Relaxed structures: Al3PAs2

One point defect at a time was put into Al3PAs2: Al vacancy (next to 3 As and 1 P); P interstitial. The perfect cell has 54 atoms. Its lattice was held, and the atoms relaxed.

A neutral Al vacancy (next to 3 As and 1 P) in Al3PAs2 (Imm2), 54-atom cell, spin-polarized, relaxed in r2SCAN:
53
Lattice="5.9502 5.9532 -8.4108 5.9502 -5.9532 8.4108 -5.9502 -5.9532 -8.4108" pbc="T T T"
Al 1.931 -1.991 -13.992
P 0.001 -1.989 -12.608
As -1.974 -3.969 -9.817
As 1.987 -3.97 -9.806
As 1.963 0 -9.831
Al -1.938 -5.953 -8.386
Al 1.934 -5.953 -8.369
Al -1.944 -1.985 -8.387
Al 1.937 -1.96 -8.365
As -3.974 -5.953 -7.009
P -0.005 -5.953 -7
As 3.978 -5.953 -7.005
P -0.01 -1.983 -7.01
As 3.962 -1.92 -6.995
As 3.962 1.92 -6.995
Al -0.002 -3.963 -5.668
Al 0.027 0 -5.671
Al 7.882 -3.963 -5.582
Al 4.011 -3.917 -5.561
Al 7.87 0 -5.572
Al 4.011 3.917 -5.561
As 2.015 0 -4.255
As -1.978 -7.94 -4.21
As 1.97 -7.94 -4.207
As -1.978 -3.967 -4.21
As 1.97 -3.966 -4.207
P 5.951 -3.964 -4.198
P 5.982 0 -4.181
Al 5.938 -5.953 -2.871
Al 5.942 -1.969 -2.875
Al 5.942 1.969 -2.875
Al -1.927 -9.922 -2.772
Al -1.939 -5.953 -2.778
Al 1.935 -5.953 -2.778
Al -1.927 -1.985 -2.772
Al 1.95 -1.964 -2.796
P 0.005 -9.922 -1.394
P -0.001 -5.953 -1.406
As 3.97 -5.953 -1.408
P 0.005 -1.984 -1.394
As 3.977 -1.985 -1.407
As 7.937 -1.983 -1.395
Al 0.004 0 -0.059
Al -0.013 -7.917 -0.043
Al -0.013 -3.989 -0.043
Al 4.006 -3.968 0.024
Al 7.887 -3.993 0.046
As 1.973 -7.933 1.397
As 1.973 -3.973 1.397
P 5.94 -3.97 1.4
Al 5.948 -1.99 2.743
As 3.989 -5.953 4.206
Al 7.9 -3.99 5.615

A neutral Al vacancy (next to 3 As and 1 P) in Al3PAs2 (Imm2), 54-atom cell, spin-polarized, relaxed in PBEsol:
53
Lattice="5.9447 5.9493 -8.401 5.9447 -5.9493 8.401 -5.9447 -5.9493 -8.401" pbc="T T T"
Al 1.925 -1.991 -13.975
P -0.003 -1.992 -12.593
As -1.974 -3.967 -9.812
As 1.986 -3.965 -9.791
As 1.957 0 -9.818
Al -1.935 -5.949 -8.378
Al 1.931 -5.949 -8.355
Al -1.941 -1.985 -8.377
Al 5.917 -1.96 -8.436
Al 5.917 1.96 -8.436
Al 1.945 -1.955 -8.342
As -3.972 -5.949 -7.001
P -0.007 -5.949 -6.991
As 3.974 -5.949 -6.992
P -0.01 -1.979 -7
As 3.957 -1.832 -6.932
As 3.957 1.832 -6.932
Al -0.002 -3.959 -5.665
Al 0.049 0 -5.655
Al 7.87 -3.959 -5.574
Al 4.009 -3.896 -5.564
Al 7.849 0 -5.556
Al 4.009 3.896 -5.564
As 2.11 0 -4.321
As -1.977 -7.934 -4.206
As 1.969 -7.94 -4.205
As -1.977 -3.964 -4.206
As 1.969 -3.958 -4.205
P 5.942 -3.957 -4.192
P 5.916 0 -4.218
Al 5.929 -5.949 -2.874
Al 5.937 -1.955 -2.881
Al 5.937 1.955 -2.881
Al -1.923 -9.915 -2.765
Al -1.939 -5.949 -2.771
Al 1.929 -5.949 -2.775
Al -1.923 -1.983 -2.765
Al 1.946 -1.94 -2.807
Al 1.946 1.94 -2.807
P 0.007 -9.914 -1.39
P -0.004 -5.949 -1.401
As 3.965 -5.949 -1.409
P 0.007 -1.985 -1.39
As 3.971 -1.982 -1.411
As 7.931 -1.985 -1.39
Al 0.001 0 -0.062
Al 4.003 -3.964 0.024
Al 7.889 -3.994 0.059
As 1.968 -7.925 1.395
As 1.968 -3.973 1.395
P 5.935 -3.97 1.401
Al 5.942 -1.99 2.736
As 3.99 -5.949 4.201

A neutral P interstitial in Al3PAs2 (Imm2), 54-atom cell, relaxed in r2SCAN:
55
Lattice="5.9502 5.9532 -8.4108 5.9502 -5.9532 8.4108 -5.9502 -5.9532 -8.4108" pbc="T T T"
Al -1.956 -1.961 -13.954
Al 1.945 -1.919 -13.955
P -0.003 -1.966 -12.594
Al 3.909 -3.953 -11.217
Al 3.956 0.069 -11.16
As -1.886 -4.021 -9.829
As 1.967 -3.945 -9.775
As 1.927 0.037 -9.793
Al -1.923 -5.965 -8.379
Al 1.926 -5.943 -8.358
Al -1.982 -2.023 -8.396
Al 1.88 -1.947 -8.376
Al 5.926 2.111 -8.42
Al 5.931 5.804 -8.418
Al 5.827 -1.402 -8.184
P -0.008 -5.954 -6.981
As -3.977 -5.912 -7.013
As 3.964 -5.945 -6.987
P -0.045 -1.982 -7.001
As 3.874 -1.966 -6.951
As 3.954 2.016 -6.98
Al -0.013 -3.961 -5.657
Al 0.008 0.004 -5.669
Al 7.84 -3.941 -5.562
Al 4.004 0.024 -5.56
Al 4.002 -3.972 -5.549
Al 7.895 0.102 -5.512
As -1.966 -7.886 -4.163
As 1.959 -7.944 -4.199
As 1.957 -3.99 -4.196
P 5.924 -3.957 -4.172
As -2.009 -3.942 -4.223
As 1.998 -0.019 -4.241
P 5.945 0.014 -4.192
Al 5.993 1.988 -2.859
Al 5.902 -5.946 -2.837
Al -1.96 -1.975 -2.769
Al 1.936 -1.987 -2.789
Al 5.936 -1.966 -2.845
Al 2.023 1.948 -2.795
Al 1.886 -5.977 -2.736
P -0.08 -10.498 -1.715
As 3.927 -5.965 -1.379
P -0.068 -5.695 -1.397
P -0.009 -2.006 -1.424
As 3.959 -1.995 -1.396
As 7.912 -1.963 -1.391
P 1.018 -8.868 -0.909
Al 3.99 -3.971 0.044
Al 7.866 -3.937 0.056
P 5.925 -3.958 1.421
As 1.964 -3.9 1.432
As 2.004 -7.844 1.524
Al 5.947 -1.981 2.765
As 3.984 -5.943 4.201

A neutral P interstitial in Al3PAs2 (Imm2), 54-atom cell, relaxed in PBEsol:
55
Lattice="5.9447 5.9493 -8.401 5.9447 -5.9493 8.401 -5.9447 -5.9493 -8.401" pbc="T T T"
Al -1.952 -1.966 -13.945
Al 1.944 -1.907 -13.932
P -0.005 -1.975 -12.581
Al 3.928 0.093 -11.147
As -1.882 -4.054 -9.846
As 1.993 -3.949 -9.781
As 1.902 0.028 -9.78
Al 1.929 -5.939 -8.354
Al -2.041 -2.069 -8.41
Al 1.846 -1.962 -8.372
Al 5.905 2.166 -8.406
Al 5.792 -1.359 -8.156
P -0.001 -5.954 -6.978
As -3.949 -5.891 -6.992
As 3.972 -5.946 -6.99
P -0.088 -2.008 -7.014
As 3.848 -2.018 -6.956
As 3.937 2.004 -6.973
Al -0.013 -3.966 -5.65
Al -0.014 -0.022 -5.69
Al 4.011 -0.011 -5.586
Al 3.975 -4 -5.518
Al 7.822 -3.933 -5.535
Al 7.896 0.135 -5.482
As 1.99 -0.098 -4.287
As 1.954 -7.976 -4.202
As -1.957 -7.853 -4.161
As 1.933 -4.06 -4.159
P 5.904 -3.97 -4.157
As -2.009 -3.915 -4.216
P 5.931 -0.004 -4.197
Al 2.052 1.859 -2.872
Al 6.008 1.969 -2.874
Al -1.96 -9.853 -2.777
Al 5.874 -5.958 -2.83
Al 1.926 -2.029 -2.792
Al 5.924 -1.975 -2.844
Al 9.931 -1.95 -2.762
Al 1.838 -6.062 -2.676
P 0.039 -10.325 -1.644
As 3.904 -5.986 -1.368
P -0.115 -5.643 -1.38
As 3.946 -2.012 -1.399
As 7.899 -1.965 -1.391
P -0.009 -1.939 -1.422
P 1.2 -8.668 -0.898
Al 3.976 -3.985 0.042
Al 0.017 -0.081 -0.006
Al 4.035 -0.031 0.027
Al 7.844 -3.94 0.054
P 5.907 -3.966 1.416
As 1.953 -3.882 1.429
As 1.987 -7.824 1.556
Al 5.94 -1.986 2.747
As 4 -5.899 4.225
